Tetragonal PbNbNO2 from first principles

This crystal was derived from SrNbNO2 (I4cm) by replacing Sr by Pb.

How was it computed?
The geometry is from HSE06 (our DFT code, 420 eV cutoff) under symmetry constraints. Values from r2SCAN (our DFT code) and the machine-learned potential SevenNet-0 follow a separate relaxation.

Computing times, on virtual CPUs of a shared AMD EPYC server
Method | k-points | One run
HSE06 (our DFT code) | 6×6×6 | 2 min on 4 CPUs
r2SCAN (our DFT code) | 6×6×6 | 42 s on 1 CPU
SCAN (VASP) | 6×6×6 | not given
HISS (our DFT code) | 3×3×3 | 48 s on 1 CPU
SevenNet-0 | n/a | under 1 s on 1 CPU
One run is the wall time to compute the 10-atom cell from scratch, at fixed geometry with those k-points, plus any analysis of its bands, orbitals and charges, which differs between methods. Semilocal runs correct the energies, forces and stresses of HISS (our DFT code) for a coarse k-mesh, and a single run's time leaves them out.

Spin-orbit coupling is left out of the properties listed below, though the crystal holds Pb.

What does the calculation predict?
Property | HSE06 | r2SCAN | SevenNet-0
Band gap (eV) | 2.01 | 1.24 | n/a
Formation energy (eV/atom) | −1.498 | −1.676 | −1.425
Volume per atom (Å³) | 14.11 | 14.07 | 14.22
Harmonic-mean hole mass (m_e) | n/a | 0.42 | n/a

In HSE06 the gap is indirect. Local-orbital PBEsol in the program SIESTA disagrees on the band gap, giving 0.47 eV. PBEsol in our DFT code disagrees on the band gap, giving 0.64 eV.

What is known of its stability?
At 0 K, HSE06 finds it unstable, with imaginary vibration at the zone centre (down to 45i cm⁻¹), though local-orbital PBEsol in the program SIESTA finds no imaginary vibration at the zone centre.

Where are the atoms?
The crystal is tetragonal (I4cm). Its primitive cell in JSON:
{"lattice_angstrom": [[0.0, 4.6514, -3.8939], [0.0, 4.6514, 3.8939], [3.8939, -4.6514, 0.0]], "species": ["N", "N", "O", "O", "O", "O", "Pb", "Pb", "Nb", "Nb"], "fractional": [[0.0383, 0.0383, 0.0], [0.5383, 0.5383, 0.0], [0.9949, 0.4949, 0.9308], [0.4949, 0.5641, 0.5], [0.5641, 0.0641, 0.0692], [0.0641, 0.9949, 0.5], [0.9753, 0.4753, 0.5], [0.4753, 0.9753, 0.5], [0.2307, 0.2307, 0.0], [0.7307, 0.7307, 0.0]]}